Crystal record: VPdIr4 (C2/m)

VPdIr4 was built from VPt5 (C2/m) by replacing 20% of the Pt by Pd in an ordered pattern, then replacing Pt by Ir.

The geometry is from r2SCAN (our DFT code, 500 eV cutoff) under symmetry constraints. Single-point runs followed with the hybrid HISS+SOC (our DFT code). Values from the hybrid HSE06 (our DFT code) and the machine-learned potential MACE-MPA-0 follow a separate relaxation.

Computing times, on virtual CPUs of a shared AMD EPYC server
Method | k-points | One run
r2SCAN (our DFT code) | 9×9×8 | 81 s on 1 CPU
r2SCAN (VASP) | 9×9×8 | not given
OFR2 (VASP) | 9×9×8 | not given
r2SCAN+SOC (our DFT code) | 9×9×8 | 99 s on 2 CPUs
HSE06 (our DFT code) | 9×9×8 | 49 s on 8 CPUs
HISS+SOC (our DFT code) | 9×9×8 | 5.3 min on 16 CPUs
MACE-MPA-0 | n/a | under 1 s on 1 CPU
One run is the wall time to compute the 6-atom cell from scratch, at fixed geometry with those k-points, plus any analysis of its bands, orbitals and charges, which differs between methods.

HSE06 tends to make a metal's bands too wide and its moments too large, so a GGA is often nearer to measurement. HISS+SOC tends to make a metal's bands too wide and its moments too large, so a GGA is often nearer to measurement. HISS is a doubly range-separated hybrid on PBE, with exact exchange only at middle range. The density of states is a broadened average over interpolated bands, and can be 20% or more from the value at the Fermi level itself.

Monoclinic, C2/m (No. 12), with a = 4.672 Å, b = 8.154 Å, c = 4.675 Å, β = 108.8°
V 2a (0, 0, 0)
Pd 2d (0, 1/2, 1/2)
Ir 4g (0, 0.332, 0), 4h (0, 0.166, 1/2)

Property | Method and value
Formation energy (eV/atom) | r2SCAN gives −0.160, HSE06 gives −0.163, MACE-MPA-0 gives −0.169
Volume per atom (Å³) | r2SCAN gives 14.05, HSE06 gives 13.84, MACE-MPA-0 gives 14.26
Bulk modulus (GPa) | MACE-MPA-0 gives 311
Density of states within 0.4 eV of E_F (states/eV per atom) | r2SCAN gives 1.00, HSE06 gives 0.75, HISS+SOC gives 0.70

It has no band gap in r2SCAN, and the states at the Fermi level are mainly Ir d. It has none in HSE06 or HISS+SOC either.

At 0 K, MACE-MPA-0 finds no imaginary vibration in a supercell of 48 atoms.